Relaxed structures: Ag5Se

One point defect at a time was put into Ag5Se: Se vacancy; Ag vacancy (next to 9 Ag and 3 Se); Ag vacancy (next to 10 Ag and 2 Se). The perfect cell has 36 atoms. Its lattice was held, and the atoms relaxed.

Ag5Se (P-62m), relaxed in r2SCAN:
{"group": "P-62m", "cell": {"a": 5.123, "c": 4.771}, "sites": [["Ag", "2c", "1/3", "2/3", 0], ["Ag", "3g", 0, 0.3438, 0.5], ["Se", "1a", 0, 0, 0]]}

A neutral Se vacancy in Ag5Se (P-62m), 36-atom cell, relaxed in r2SCAN:
{"group": "P-6m2", "cell": {"a": 8.873, "c": 9.542}, "sites": [["Ag", "6l", 0.0005, 0.3217, 0], ["Ag", "6m", 0.3353, 0.0005, 0.5], ["Ag", "6n", 0.2175, 0.4349, 0.2479], ["Ag", "6n", 0.2243, 0.1121, 0.2466], ["Ag", "6n", 0.5517, 0.1035, 0.2454], ["Se", "1b", 0, 0, 0.5], ["Se", "1c", "1/3", "2/3", 0], ["Se", "1d", "1/3", "2/3", 0.5], ["Se", "1e", "2/3", "1/3", 0], ["Se", "1f", "2/3", "1/3", 0.5]]}

A neutral Se vacancy in Ag5Se (P-62m), 36-atom cell, relaxed in PBEsol:
{"group": "P-6m2", "cell": {"a": 8.731, "c": 9.416}, "sites": [["Ag", "6l", 0.0005, 0.3247, 0], ["Ag", "6m", 0.3348, 0.0004, 0.5], ["Ag", "6n", 0.2192, 0.4385, 0.2485], ["Ag", "6n", 0.2228, 0.1114, 0.2469], ["Ag", "6n", 0.5532, 0.1064, 0.2463], ["Se", "1b", 0, 0, 0.5], ["Se", "1c", "1/3", "2/3", 0], ["Se", "1d", "1/3", "2/3", 0.5], ["Se", "1e", "2/3", "1/3", 0], ["Se", "1f", "2/3", "1/3", 0.5]]}

A neutral Ag vacancy (next to 9 Ag and 3 Se) in Ag5Se (P-62m), 36-atom cell, relaxed in r2SCAN:
{"group": "P-6", "cell": {"a": 8.873, "c": 9.542}, "sites": [["Ag", "1b", 0, 0, 0.5], ["Ag", "1c", "1/3", "2/3", 0], ["Ag", "1d", "1/3", "2/3", 0.5], ["Ag", "1e", "2/3", "1/3", 0], ["Ag", "1f", "2/3", "1/3", 0.5], ["Ag", "3j", 0.0033, 0.6713, 0], ["Ag", "3k", 0.3283, 0.3271, 0.5], ["Ag", "6l", 0.2166, 0.1121, 0.2481], ["Ag", "6l", 0.22, 0.7732, 0.2485], ["Ag", "6l", 0.5508, 0.4368, 0.2473], ["Se", "3j", 0.3161, 0.0057, 0], ["Se", "3k", 0.0015, 0.3486, 0.5]]}

A neutral Ag vacancy (next to 9 Ag and 3 Se) in Ag5Se (P-62m), 36-atom cell, relaxed in PBEsol:
{"group": "P-6", "cell": {"a": 8.731, "c": 9.416}, "sites": [["Ag", "1b", 0, 0, 0.5], ["Ag", "1c", "1/3", "2/3", 0], ["Ag", "1d", "1/3", "2/3", 0.5], ["Ag", "1e", "2/3", "1/3", 0], ["Ag", "1f", "2/3", "1/3", 0.5], ["Ag", "3j", 0.0023, 0.3335, 0], ["Ag", "3k", 0.331, 0.001, 0.5], ["Ag", "6l", 0.2183, 0.1068, 0.247], ["Ag", "6l", 0.2208, 0.4458, 0.2493], ["Ag", "6l", 0.5529, 0.1128, 0.2482], ["Se", "3j", 0.3184, 0.3145, 0], ["Se", "3k", 0.0003, 0.6602, 0.5]]}

A neutral Ag vacancy (next to 10 Ag and 2 Se) in Ag5Se (P-62m), 36-atom cell, relaxed in r2SCAN:
{"group": "Amm2", "cell": {"a": 9.542, "b": 8.873, "c": 15.369}, "sites": [["Ag", "2a", 0, 0, 0.1147], ["Ag", "2a", 0, 0, 0.4471], ["Ag", "2a", 0, 0, 0.7812], ["Ag", "2b", 0.5, 0, 0.4493], ["Ag", "2b", 0.5, 0, 0.7811], ["Ag", "4d", 0, 0.1705, 0.9429], ["Ag", "4d", 0, 0.1716, 0.2766], ["Ag", "4d", 0, 0.1729, 0.6087], ["Ag", "4e", 0.5, 0.1681, 0.9465], ["Ag", "4e", 0.5, 0.171, 0.6108], ["Ag", "4e", 0.5, 0.1741, 0.2773], ["Ag", "8f", 0.2499, 0.166, 0.8332], ["Ag", "8f", 0.2509, 0.1671, 0.4993], ["Ag", "8f", 0.2528, 0.1656, 0.165], ["Se", "4c", 0.2459, 0, 0.6658], ["Se", "4c", 0.2587, 0, 0.3275], ["Se", "4c", 0.2598, 0, 0.0057]]}

A neutral Ag vacancy (next to 10 Ag and 2 Se) in Ag5Se (P-62m), 36-atom cell, relaxed in PBEsol:
{"group": "Amm2", "cell": {"a": 9.416, "b": 8.731, "c": 15.122}, "sites": [["Ag", "2a", 0, 0, 0.2205], ["Ag", "2a", 0, 0, 0.5524], ["Ag", "2b", 0.5, 0, 0.2208], ["Ag", "2b", 0.5, 0, 0.5539], ["Ag", "2b", 0.5, 0, 0.8867], ["Ag", "4d", 0, 0.1666, 0.0539], ["Ag", "4d", 0, 0.1698, 0.723], ["Ag", "4d", 0, 0.1704, 0.389], ["Ag", "4e", 0.5, 0.1679, 0.0563], ["Ag", "4e", 0.5, 0.1695, 0.7228], ["Ag", "4e", 0.5, 0.1704, 0.3903], ["Ag", "8f", 0.247, 0.165, 0.8347], ["Ag", "8f", 0.2493, 0.1672, 0.5005], ["Ag", "8f", 0.2499, 0.1664, 0.1671], ["Se", "4c", 0.2414, 0, 0.9954], ["Se", "4c", 0.2443, 0, 0.6701], ["Se", "4c", 0.252, 0, 0.3341]]}
